Relaxed structures: AuAgIn6

In AuAgIn6, every In atom was replaced by Zn, Cd or Pb. Each began in the structure of AuAgIn6, and the atoms and the lattice relaxed within its symmetry.

AuAgCd6 (R-3m), held on the lattice of AuAgIn6, relaxed in PBE (VASP):
{"group": "R-3m", "cell": {"a": 4.68, "c": 33.052}, "sites": [["Ag", "3a", 0, 0, 0], ["Au", "3b", 0, 0, 0.5], ["Cd", "6c", 0, 0, 0.1347], ["Cd", "6c", 0, 0, 0.252], ["Cd", "6c", 0, 0, 0.367]]}
